Relaxed structures: InTe

Sheets with different numbers of (0001) layers were taken from layered InTe, stacked as in the bulk. Each sheet stands free in vacuum, and its atoms and in-plane lattice relaxed.

InTe (P-6m2), relaxed in PBE+D3(BJ) (GPAW):
{"group": "P-6m2", "cell": {"a": 4.307, "c": 17.314}, "sites": [["In", "2g", 0, 0, 0.4198], ["In", "2h", "1/3", "2/3", 0.0802], ["Te", "2h", "1/3", "2/3", 0.3393], ["Te", "2i", "2/3", "1/3", 0.161]]}

InTe (P-6m2), relaxed in r2SCAN+D3(BJ) (GPAW):
{"group": "P-6m2", "cell": {"a": 4.304, "c": 17.731}, "sites": [["In", "2g", 0, 0, 0.4218], ["In", "2h", "1/3", "2/3", 0.0782], ["Te", "2h", "1/3", "2/3", 0.3444], ["Te", "2i", "2/3", "1/3", 0.1557]]}

A sheet of InTe (P-6m2), 1 layer, relaxed in PBE+D3(BJ) (GPAW):
4
Lattice="4.2934 0 0 -2.1467 3.7182 0 0 0 18.5922" pbc="T T F"
Te 0 2.479 6.498
In 2.147 1.239 7.906
In 2.147 1.239 10.686
Te 0 2.479 12.094

A sheet of InTe (P-6m2), 2 layers, relaxed in PBE+D3(BJ) (GPAW):
8
Lattice="4.2986 0 0 -2.1493 3.7227 0 0 0 27.2829" pbc="T T F"
Te 0 2.482 6.497
In 2.149 1.241 7.902
In 2.149 1.241 10.682
Te 0 2.482 12.087
Te 2.149 1.241 15.205
In 0 0 16.606
In 0 0 19.385
Te 2.149 1.241 20.79

A sheet of InTe (P-6m2), 3 layers, relaxed in PBE+D3(BJ) (GPAW):
12
Lattice="4.301 0 0 -2.1505 3.7247 0 0 0 35.9843" pbc="T T F"
Te 0 2.483 6.509
In 2.15 1.242 7.912
In 2.15 1.242 10.692
Te 0 2.483 12.096
Te 2.15 1.242 15.205
In 0 0 16.603
In 0 0 19.381
Te 2.15 1.242 20.779
Te 0 2.483 23.888
In 2.15 1.242 25.292
In 2.15 1.242 28.072
Te 0 2.483 29.476

A sheet of InTe (P-6m2), 3 layers, relaxed in r2SCAN+D3(BJ) (GPAW):
12
Lattice="4.2986 0 0 -2.1493 3.7227 0 0 0 35.9843" pbc="T T F"
Te 0 2.482 6.3
In 2.149 1.241 7.682
In 2.149 1.241 10.457
Te 0 2.482 11.838
Te 2.149 1.241 15.227
In 0 0 16.605
In 0 0 19.379
Te 2.149 1.241 20.757
Te 0 2.482 24.147
In 2.149 1.241 25.528
In 2.149 1.241 28.302
Te 0 2.482 29.684
